Computed properties of Pt3Cd3Ga2 (Pmm2)

Pt3Cd3Ga2 was built from Pt3Zn3Ga2 (Pmm2; itself made from Ag3Sn by substitution) by replacing Zn by Cd.

GPAW relaxed the cell in PBE, with GPAW's PBE PAW data sets, plane waves to 550 eV, Gaussian smearing of 0.1 eV. A copy was also relaxed with the machine-learned potential SevenNet-l3i5.

Computing times, on virtual CPUs of a shared server
Method | k-points | One run
PBE (GPAW) | 9×7×8 | 82 s on 8 CPUs
r2SCAN (GPAW) | 9×7×8 | 5.7 min on 8 CPUs
SevenNet-l3i5 | n/a | under 1 s on 1 CPU
One run is the wall time to compute the 8-atom cell from scratch, at fixed geometry with those k-points, plus any analysis of its bands, orbitals and charges, which differs between methods.

The cell's proportions changed by 40% as it relaxed. The density of states is a broadened average over interpolated bands, and can be 20% or more from the value at the Fermi level itself.

{"space_group": "Pmm2 (No. 25)", "abc_angstrom": [4.186, 7.281, 4.864], "angles": [90, 90, 90], "sites": [["Cd", "1b", 0, 0.5, 0.2571], ["Cd", "2h", 0.5, 0.2128, 0.1781], ["Ga", "1a", 0, 0, 0.4528], ["Ga", "1d", 0.5, 0.5, 0.7105], ["Pt", "1c", 0.5, 0, 0.7067], ["Pt", "2g", 0, 0.2942, 0.7583]]}

Property | PBE | SevenNet-l3i5
Formation energy (eV/atom) | −0.256 | −0.291
Volume per atom (Å³) | 18.53 | 18.85
Bulk modulus (GPa) | n/a | 88
Density of states at E_F (states/eV per atom) | 0.34 | n/a

It has no band gap in PBE. Local-orbital PBE in the program SIESTA has no result, as its relaxation didn't settle in 14 steps.

At 0 K, SevenNet-l3i5 finds no imaginary vibration in a supercell of 32 atoms.